In3Ag5O4 (Cm)

This crystal was built from In3Cu5O4 (Cm; itself made from Cu2O by substitution) by replacing Cu by Ag.

Method
The geometry is from PBEsol (420 eV cutoff) under symmetry constraints. Single-point runs followed with the hybrid HSE06+D3(BJ)-ATM. Values from the machine-learned potential MACE-MPA-0 follow a separate relaxation.

Computing times, on virtual CPUs of a shared Intel Xeon (Granite Rapids) server
Method | k-points | One run
PBEsol | 7×7×3 | 3.3 min on 2 CPUs
r2SCAN | 7×7×3 | 5 min on 1 CPU
HSE06+D3(BJ)-ATM | 4×4×2 | 4.5 min on 2 CPUs
MACE-MPA-0 | n/a | under 1 s on 1 CPU
One run is the wall time to compute the 12-atom cell from scratch, at fixed geometry with those k-points, plus any analysis of its bands, orbitals and charges, which differs between methods.

A machine-learned potential finds that this structure, once disturbed, distorts and gains at least 51 meV per atom.

Structure
data_In3Ag5O4
_symmetry_space_group_name_H-M 'Cm'
_symmetry_Int_Tables_number 8
_cell_length_a 6.448
_cell_length_b 6.664
_cell_length_c 10.397
_cell_angle_alpha 90
_cell_angle_beta 96.61
_cell_angle_gamma 90
loop_
_atom_site_label
_atom_site_fract_x
_atom_site_fract_y
_atom_site_fract_z
O1 0.4917 0 0.2604
O2 0.0091 0 0.061
O3 0.5225 0 0.7399
O4 0.9769 0 0.491
Ag1 0.4792 0.2386 0.3852
Ag2 0.7815 0 0.1798
Ag3 0.7436 0 0.6114
Ag4 0.2641 0 0.6015
In1 0.3299 0 0.0685
In2 0.4611 0.2709 0.8582

Stability
At 0 K, MACE-MPA-0 finds it unstable, with imaginary vibration at the zone centre (down to 35i cm⁻¹).

Properties
Method | Band gap (eV) | Formation energy (eV/atom) | Volume per atom (Å³)
PBEsol | 0.04 | −0.233 | 18.49
HSE06+D3(BJ)-ATM | 0.16 | n/a | n/a
MACE-MPA-0 | n/a | −0.352 | 19.48